Trigonal KFeO3 from first principles

This crystal was modelled from LiFeO3 (R-3) by replacing Li by K.

How was it computed?
We optimised the atoms and lattice with plane-wave HSE06 in our DFT code, keeping the symmetry. We then ran LDA+U (VASP; U = 4.3 eV on Fe d) on the result. For comparison we relaxed it with r2SCAN (our DFT code).

Computing times, on virtual CPUs of a shared AMD EPYC server
Method | k-points | One run
HSE06 (our DFT code) | 3×3×3 | 93 s on 1 CPU
r2SCAN (our DFT code) | 7×7×7 | 2.5 min on 1 CPU
LDA+U (VASP) | 7×7×7 | not given
mBJ (VASP) | 7×7×7 | not given
M05-2X (VASP) | 4×4×4 | not given
PBEsol+DMFT (w2dynamics) | 8×8×8 | not given
One run is the wall time to compute the 10-atom cell from scratch, at fixed geometry with those k-points, plus any analysis of its bands, orbitals and charges, which differs between methods. Semilocal runs correct the energies, forces and stresses of HSE06 (our DFT code) for a coarse k-mesh, and a single run's time leaves them out. DMFT's k-points and times are for primitive cells, which can have fewer atoms, and one run covers its bands and all the iterations of its loop.

The cell's proportions changed by 24% as it relaxed. To within 0.02 Å, the relaxed crystal has the higher symmetry R-3. In a test of crystals so near a higher symmetry, about one in twenty had stopped over 1 meV per atom short of its minimum. The HSE06 k-mesh is coarse, which can put its gap about 0.05 eV off. Bulk KFeO3 was computed with one antiparallel order, which can lower its symmetry. At its relaxed geometry under PBEsol, the parallel order ends about 245 meV per magnetic atom higher, and no other order was tried. That test may not hold for HSE06, which finds much larger moments.

Where are the atoms?
The crystal is trigonal, R3 (No. 146, hexagonal axes), with a = 5.032 Å, c = 18.028 Å. Its sites are K 3a (0, 0, 0.1383), 3a (0, 0, 0.8617); O 9b (0.0706, 0.3311, 0.2760), 9b (0.5959, 0.0019, 0.0574); Fe 3a (0, 0, 0.3343), 3a (0, 0, 0.6657).

What does the calculation predict?
Property | Method and value
Band gap (eV) | HSE06 gives 2.52, r2SCAN gives 1.51, LDA+U gives 1.27
Formation energy (eV/atom) | HSE06 gives −1.159, r2SCAN gives −1.460
Volume per atom (Å³) | HSE06 gives 13.18, r2SCAN gives 13.02
Harmonic-mean electron mass (m_e) | r2SCAN gives 5.686, LDA+U gives 3.253

In HSE06 the gap is indirect. M05-2X typically makes a semiconductor's gap 2.1 eV too wide. The hybrid M05-2X in the program VASP disagrees on the band gap, giving 4.62 eV. The machine-learned potential MACE-MPA-0+D3(BJ) disagrees on the volume per atom, giving 14.27 Å³. Dynamical mean-field theory (PBEsol+DMFT in w2dynamics; U = 7.2 eV and J = 0.82 eV on Fe d; a static U of 8 eV on O p) describes the paramagnet at 600 K. Such results depend on U and J, and a gap is typically 0.6 eV off. The paramagnet is an insulator, whose states are 40% Fe d just below the gap and 74% just above. It has a gap of about 1.4 eV and unscreened d moments of up to 2.8 μB.

What is known of its stability?
At 0 K, HSE06 finds no imaginary vibration at the zone centre.